Relaxed structures: CdInGaO4

One point defect at a time was put into CdInGaO4: O vacancy (next to 1 Cd, 1 Ga and 2 In); Cd vacancy; In vacancy (6-fold site). The perfect cell has 28 atoms. Its lattice was held, and the atoms relaxed.

A neutral O vacancy (next to 1 Cd, 1 Ga and 2 In) in CdInGaO4 (Cm), 28-atom cell, relaxed in r2SCAN:
27
Lattice="0 6.1607 0 -1.7687 -3.0804 -5.1362 -11.0958 0 0.0467" pbc="T T T"
Ga -1.786 0.092 -5.079
Cd -9.495 1.243 -4.632
O -2.596 -1.388 -3.96
O -5.878 3.039 -3.998
O -2.708 1.408 -3.908
O -8.27 -1.644 -3.808
O -5.431 -0.063 -3.813
O -11.238 -0.031 -3.837
O -10.798 2.922 -3.746
In -1.663 3.069 -3.192
In -7.358 0.235 -3.063
In -3.694 -0.057 -2.613
In -9.271 3.299 -2.363
Ga -5.67 3.112 -2.078
Ga -11.205 0.034 -1.915
O -4.586 4.481 -1.532
O -1.896 -0.002 -1.411
O -4.754 1.529 -1.356
O -7.407 2.988 -1.357
O -10.317 1.64 -1.235
O -1.581 3.103 -1.133
O -10.312 4.672 -1.148
O -7.025 -0.179 -0.941
Cd -8.472 1.351 -0.057
Cd -2.889 4.581 -0.056
Ga -5.567 0.488 0.013
Cd -2.726 1.516 -0.041

A neutral O vacancy (next to 1 Cd, 1 Ga and 2 In) in CdInGaO4 (Cm), 28-atom cell, relaxed in PBEsol:
27
Lattice="0 6.1506 0 -1.7681 -3.0753 -5.1363 -11.1012 0 0.05" pbc="T T T"
Ga -1.78 0.085 -5.087
Cd -9.498 1.233 -4.628
O -2.601 -1.392 -3.954
O -5.864 3.033 -3.986
O -2.704 1.405 -3.914
O -8.268 -1.645 -3.827
O -5.425 -0.063 -3.817
O -11.232 -0.036 -3.839
O -10.795 2.91 -3.757
In -1.651 3.059 -3.192
In -7.358 0.23 -3.073
In -3.691 -0.049 -2.61
In -9.269 3.304 -2.371
Ga -5.673 3.122 -2.062
Ga -11.21 0.033 -1.916
O -4.631 4.529 -1.471
O -1.898 -0.002 -1.403
O -4.751 1.535 -1.352
O -7.418 2.986 -1.349
O -10.32 1.647 -1.231
O -1.594 3.094 -1.132
O -10.315 4.663 -1.145
O -7.055 -0.188 -0.948
Cd -8.472 1.345 -0.066
Cd -2.884 4.575 -0.051
Ga -5.564 0.447 -0.004
Cd -2.729 1.509 -0.034

A neutral Cd vacancy in CdInGaO4 (Cm), 28-atom cell, spin-polarized, relaxed in r2SCAN:
27
Lattice="0 6.1607 0 -1.7687 -3.0804 -5.1362 -11.0958 0 0.0467" pbc="T T T"
Cd -10.021 -1.445 -5.063
Ga -12.829 0.095 -5.068
Ga -7.452 2.802 -4.953
O -2.701 -1.353 -3.917
O -2.605 1.425 -3.94
O -10.843 3.105 -3.865
O -5.742 3.086 -3.926
O -8.165 -1.773 -3.813
O -11.291 -0.122 -3.804
O -5.362 0.022 -3.818
O -8.223 1.585 -3.757
In -1.658 3.143 -3.216
In -7.262 -0.076 -3.044
In -3.665 0.064 -2.568
In -9.229 3.033 -2.478
Ga -5.625 3.101 -1.981
Ga -11.148 -0.043 -1.896
O -4.545 1.685 -1.461
O -1.857 0.016 -1.375
O -7.367 3.051 -1.351
O -10.354 4.506 -1.268
O -4.79 4.732 -1.262
O -10.288 1.563 -1.228
O -1.608 3.098 -1.134
O -7.091 0.109 -1.011
Cd -2.816 1.554 -0.027
Cd -2.782 4.654 -0.026

A neutral Cd vacancy in CdInGaO4 (Cm), 28-atom cell, spin-polarized, relaxed in PBEsol:
27
Lattice="0 6.1506 0 -1.7681 -3.0753 -5.1363 -11.1012 0 0.05" pbc="T T T"
Cd -10.04 -1.455 -5.071
Ga -12.833 0.095 -5.067
Ga -7.432 2.861 -4.988
O -2.693 -1.351 -3.923
O -2.614 1.43 -3.925
O -10.832 3.089 -3.875
O -5.712 3.077 -3.902
O -8.161 -1.749 -3.828
O -11.292 -0.113 -3.817
O -5.35 0.022 -3.823
O -8.201 1.614 -3.784
In -1.627 3.142 -3.218
In -7.257 -0.051 -3.056
In -3.663 0.053 -2.56
In -9.229 3.037 -2.494
Ga -5.636 3.072 -1.952
Ga -11.158 -0.037 -1.912
O -1.863 0.018 -1.367
O -4.62 1.594 -1.365
O -7.39 3.046 -1.336
O -10.366 4.501 -1.273
O -4.777 4.706 -1.258
O -10.297 1.57 -1.234
O -1.627 3.091 -1.129
O -7.13 0.091 -1.018
Cd -2.807 1.545 -0.016
Cd -2.779 4.65 -0.018

A neutral In vacancy (6-fold site) in CdInGaO4 (Cm), 28-atom cell, spin-polarized, relaxed in r2SCAN:
27
Lattice="0 6.1607 0 -1.7687 -3.0804 -5.1362 -11.0958 0 0.0467" pbc="T T T"
Ga -7.382 3.08 -5.083
O -8.176 -1.65 -4.079
O -8.176 1.65 -4.079
O -2.66 -1.366 -3.899
O -2.66 1.366 -3.899
O -5.34 0 -3.828
O -10.834 3.08 -3.849
O -5.734 3.08 -3.815
O -11.185 0 -3.718
In -1.668 3.08 -3.261
In -7.293 0 -3.231
In -3.653 0 -2.556
Ga -5.579 3.08 -1.893
Ga -11.143 0 -1.782
O -1.866 0 -1.344
O -4.697 1.47 -1.287
O -4.697 4.69 -1.287
O -7.202 0 -1.169
O -7.299 3.08 -1.22
O -1.618 3.08 -1.18
O -10.345 1.529 -0.988
O -10.345 4.632 -0.988
Cd -2.785 1.517 0.001
Cd -8.339 1.571 -0.004
Ga -0.014 3.08 -0.041
Cd -8.339 4.59 -0.004
Cd -2.785 4.643 0.001

A neutral In vacancy (6-fold site) in CdInGaO4 (Cm), 28-atom cell, spin-polarized, relaxed in PBEsol:
27
Lattice="0 6.1506 0 -1.7681 -3.0753 -5.1363 -11.1012 0 0.05" pbc="T T T"
Ga -7.383 3.075 -5.065
O -8.189 -1.645 -4.074
O -8.189 1.645 -4.074
O -2.668 -1.368 -3.9
O -2.668 1.368 -3.9
O -10.828 3.075 -3.855
O -5.338 0 -3.833
O -5.716 3.075 -3.813
O -11.209 0 -3.728
In -1.651 3.075 -3.267
In -7.302 0 -3.236
In -3.659 0 -2.55
Ga -5.591 3.075 -1.879
Ga -11.145 0 -1.783
O -1.872 0 -1.337
O -4.693 1.465 -1.27
O -4.693 4.686 -1.27
O -7.203 0 -1.172
O -7.328 3.075 -1.24
O -1.623 3.075 -1.177
O -10.341 1.53 -0.991
O -10.341 4.621 -0.991
Cd -2.783 1.515 0.003
Cd -8.339 1.568 -0.005
Ga -11.103 3.075 0.016
Cd -8.339 4.582 -0.005
Cd -2.783 4.635 0.003
